Computed properties of GaAl2B2N5 (Cm)

The starting structure is that of BN (F-43m), with 2/5 of the B replaced by Al and 1/5 of the B replaced by Ga in one ordered arrangement.

Method
PBEsol: plane-wave DFT (VASP), gave the structure
SevenNet-l3i5: machine-learned potential, relaxed for itself

Computing times, on virtual CPUs of a shared server
Method | k-points | One run
PBEsol (VASP) | 8×6×8 | 2.8 min on 1 CPU
rSCAN (VASP) | 8×6×8 | 3.5 min on 2 CPUs
HSE06 (VASP) | 5×3×5 | 5.5 min on 16 CPUs
SevenNet-l3i5 | n/a | under 1 s on 1 CPU
One run is the wall time to compute the 10-atom cell from scratch, at fixed geometry with those k-points, plus any analysis of its bands, orbitals and charges, which differs between methods.

Properties
Method | Formation energy (eV/atom) | Bulk modulus (GPa) | Shear modulus (GPa)
PBEsol | −1.027 | 248 | 159
SevenNet-l3i5 | −0.908 | 228 | 142

Stability
At 0 K, PBEsol finds no imaginary vibration at the zone centre.

Structure
data_GaAl2B2N5
_symmetry_space_group_name_H-M 'Cm'
_symmetry_Int_Tables_number 8
_cell_length_a 14.963
_cell_length_b 2.873
_cell_length_c 4.183
_cell_angle_alpha 90
_cell_angle_beta 106.21
_cell_angle_gamma 90
loop_
_atom_site_label
_atom_site_fract_x
_atom_site_fract_y
_atom_site_fract_z
B1 0.7946 0 0.8027
B2 0.6058 0 0.6126
N1 0.5137 0 0.7197
N2 0.8832 0 0.1101
N3 0.2997 0 0.5941
N4 0.6998 0 0.9092
N5 0.1034 0 0.3993
Al1 0.3975 0 0.3988
Al2 0.2009 0 0.1997
Ga1 0.0014 0 0.0038

Al has 4 N at 1.85 to 1.88 Å; Ga has 4 N at 1.91 to 1.94 Å; B has 4 N at 1.56 to 1.69 Å.